Crystal record: CaV2GeO6 (Cc)

The starting structure is that of CaAl2SiO6 (Cc), with Al replaced by V, and Si replaced by Ge.

VASP relaxed the atoms and the lattice in PBE+U, with PBE PAW potentials (O, Ca_pv, V_pv, Ge_d), a 520 eV cutoff, Gaussian smearing of 0.05 eV, U = 3.25 eV on V d and 4×4×4 k-points along the computed cell's own vectors. r2SCAN was run once at that geometry, with no U, from the same starting spins. The spins are collinear and spin–orbit coupling is left out, so no moment has an orbital part. An atom's moment is the part within a sphere round it, so the atoms' moments needn't add up to the cell's. In a test, such moments on V to Ni lay typically 0.2 to 0.4 μB from measured ordered moments. In a test, a search of spin orders like the one below ended with antiparallel spins for three in four known antiferromagnets, and with parallel ones for seven in eight ferromagnets.

Computing times, on virtual CPUs of a shared Intel Xeon server
Method | k-points | Work | Runs | Total CPU time
PBE+U (VASP) | 4×4×4 | 1 cell of 20 atoms, relaxed | 5 | 6.6 h
r2SCAN (VASP) | 4×4×4 | 1 cell of 20 atoms, fixed geometry | 1 | 58 min
A total includes any relaxation, mostly from another method's geometry, and further runs for band edges, spin states, other properties or references, whose cells and meshes can differ.

The PBE+U formation energy is against the pure elements, each relaxed by the same method but with no U on V. It includes the fitted corrections of Wang et al. (2021) that the Materials Project uses: −0.687 eV for each O and −1.700 eV for each V. In a test on known compounds, such values lay typically 0.05 eV per atom from measured enthalpies, and over 0.18 in one case of ten. It doesn't show whether the crystal is stable against other compounds.

The crystal is monoclinic, Cc (No. 9), with a = 10.442 Å, b = 8.966 Å, c = 5.543 Å, β = 104.1°. These and the sites are of the conventional cell, and the computed one has 20 atoms.

Element | Site | Position | Spin moment in PBE+U (μB) | Spin moment in r2SCAN (μB)
O | 4a | 0.0944, 0.0844, 0.6246 | −0.02 | −0.02
O | 4a | 0.3699, 0.7208, 0.3503 | −0.05 | −0.07
O | 4a | 0.3725, 0.0353, 0.4663 | −0.01 | −0.01
O | 4a | 0.3904, 0.4027, 0.3731 | 0.00 | 0.00
O | 4a | 0.1313, 0.2378, 0.1628 | 0.00 | 0.01
O | 4a | 0.1482, 0.5319, 0.0277 | 0.00 | 0.00
Ca | 4a | 0.4921, 0.1846, 0.2423 | 0.01 | 0.01
V | 4a | 0.2863, 0.1021, 0.7123 | 1.88 | 1.74
V | 4a | 0.4987, 0.5884, 0.2635 | 1.96 | 2.02
Ge | 4a | 0.2164, 0.4003, 0.2771 | 0.01 | 0.01

Net spin moment of the 20-atom cell: PBE+U gives 8.00 μB, r2SCAN gives 8.00 μB
Formation energy: PBE+U gives −2.574 eV/atom
Volume: PBE+U gives 12.59 Å³ per atom

In PBE+U the state given has parallel spins, and a gap at the computed k-points. Its spins started with sizes of 3 μB on V. The crystal was first relaxed from a start with parallel spins, and two other patterns of signs were then tried at that geometry. The first state is the one given. The nearest other had antiparallel spins that cancel, and lay 23 meV per atom of V above it. An order that wasn't tried may lie lower. The relaxation kept the symmetry of the atoms and their starting spins. Any distortions of under 0.02 Å were then averaged out.